Computed properties of AgBSe2 (C2/m)

This crystal was modelled from CuBSe2 (C2/m) by replacing Cu by Ag.

How was it computed?
Structure relaxed by r2SCAN in our DFT code. Relaxed separately: the hybrid HSE06 (our DFT code), PBEsol (our DFT code) and the machine-learned potential PET-OMat-S.

Computing times, on virtual CPUs of a shared Intel Xeon server
Method | k-points | One run
r2SCAN (our DFT code) | 7×7×10 | 2.9 min on 2 CPUs
PBEsol (our DFT code) | 7×7×10 | 4.5 min on 1 CPU
r2SCAN+SOC (our DFT code) | 7×7×10 | 4.3 min on 4 CPUs
HSE06 (our DFT code) | 6×6×8 | 2.7 min on 8 CPUs
PET-OMat-S | n/a | under 1 s on 1 CPU
One run is the wall time to compute the 8-atom cell from scratch, at fixed geometry with those k-points, plus any analysis of its bands, orbitals and charges, which differs between methods.

HSE06 tends to make a metal's bands too wide and its moments too large, so a GGA is often nearer to measurement. The density of states is a broadened average over interpolated bands, and can be 20% or more from the value at the Fermi level itself.

Where are the atoms?
The crystal is monoclinic (C2/m). Its primitive cell in POSCAR format:
AgBSe2
1.0
5.3912 -3.8726 -0.3657
5.3912 3.8726 -0.3657
-0.694 0 3.9639
B Ag Se
2 2 4
Direct
0.0439 0.0439 0.3538
0.9561 0.9561 0.6462
0 0.5 0
0.5 0 0
0.7952 0.2048 0
0.2048 0.7952 0
0.2375 0.2375 0.5546
0.7625 0.7625 0.4454

What is known of its stability?
At 0 K, r2SCAN finds no imaginary vibration at the zone centre.

What does the calculation predict?
Formation energy (eV/atom): r2SCAN gives −0.122, HSE06 gives −0.088, PBEsol gives −0.074, PET-OMat-S gives −0.083
Volume per atom (Å³): r2SCAN gives 20.44, HSE06 gives 20.71, PBEsol gives 19.64, PET-OMat-S gives 21.16
Bulk modulus (GPa): PBEsol gives 49, PET-OMat-S gives 41
Density of states within 0.4 eV of E_F (states/eV per atom): r2SCAN gives 0.29, HSE06 gives 0.24, PBEsol gives 0.28
Shear modulus (GPa): PBEsol gives 20, PET-OMat-S gives 14
Debye temperature from elasticity (K): PBEsol gives 227, PET-OMat-S gives 195

It has no band gap in r2SCAN. It has none in HSE06 either. GAM in the program VASP disagrees on the formation energy, giving 0.086 eV/atom.